Relaxed structures: LiPt6Cd

In LiPt6Cd, a fraction x of the Pt atoms was replaced by Pd. Every composition used one cell of 16 atoms with 12 of these sites, and the atoms and the lattice relaxed.

LiPd5PtCd (P4/mmm), relaxed in PBEsol:
{"group": "P4/mmm", "cell": {"a": 3.912, "c": 7.689}, "sites": [["Cd", "1a", 0, 0, 0], ["Li", "1b", 0, 0, 0.5], ["Pd", "1c", 0.5, 0.5, 0], ["Pd", "4i", 0, 0.5, 0.2615], ["Pt", "1d", 0.5, 0.5, 0.5]]}

LiPd6Cd (P4/mmm), relaxed in PBEsol:
{"group": "P4/mmm", "cell": {"a": 3.904, "c": 7.721}, "sites": [["Cd", "1a", 0, 0, 0], ["Li", "1b", 0, 0, 0.5], ["Pd", "1c", 0.5, 0.5, 0], ["Pd", "1d", 0.5, 0.5, 0.5], ["Pd", "4i", 0, 0.5, 0.26]]}
